Relaxed structures: Ni2SSe

Superlattices of Ni2SSe and Co2SSe were built with (0001) interfaces. Each has n planes of Ni and then n of Co, and n was varied. Each stands free: its atoms and lattice relaxed, so the two kinds of layer share one in-plane lattice. The two pure crystals are given unstrained, in the same structure.

CoNiSSe (P3m1), 3 + 3 superlattice, spin-polarized, relaxed in PBE (VASP):
{"group": "P3m1", "cell": {"a": 3.517, "c": 15.752}, "sites": [["Co", "1c", "2/3", "1/3", 0.256], ["Co", "1c", "2/3", "1/3", 0.4128], ["Co", "1c", "2/3", "1/3", 0.5858], ["Ni", "1c", "2/3", "1/3", 0.081], ["Ni", "1c", "2/3", "1/3", 0.7454], ["Ni", "1c", "2/3", "1/3", 0.9208], ["S", "1a", 0, 0, 0.0011], ["S", "1a", 0, 0, 0.3351], ["S", "1a", 0, 0, 0.6577], ["Se", "1b", "1/3", "2/3", 0.1736], ["Se", "1b", "1/3", "2/3", 0.4983], ["Se", "1b", "1/3", "2/3", 0.8324]]}

CoNiSSe (P-6m2), 4 + 4 superlattice, relaxed in PBE (VASP):
{"group": "P-6m2", "cell": {"a": 3.519, "c": 20.933}, "sites": [["Co", "2i", "2/3", "1/3", 0.0631], ["Co", "2i", "2/3", "1/3", 0.1813], ["Ni", "2i", "2/3", "1/3", 0.3131], ["Ni", "2i", "2/3", "1/3", 0.4336], ["S", "2g", 0, 0, 0.1227], ["S", "2g", 0, 0, 0.3728], ["Se", "1c", "1/3", "2/3", 0], ["Se", "1d", "1/3", "2/3", 0.5], ["Se", "2h", "1/3", "2/3", 0.2437]]}

Co2SSe (P-6m2), relaxed in PBE (VASP):
{"group": "P-6m2", "cell": {"a": 3.467, "c": 5.208}, "sites": [["Co", "2i", "2/3", "1/3", 0.2388], ["S", "1a", 0, 0, 0], ["Se", "1d", "1/3", "2/3", 0.5]]}
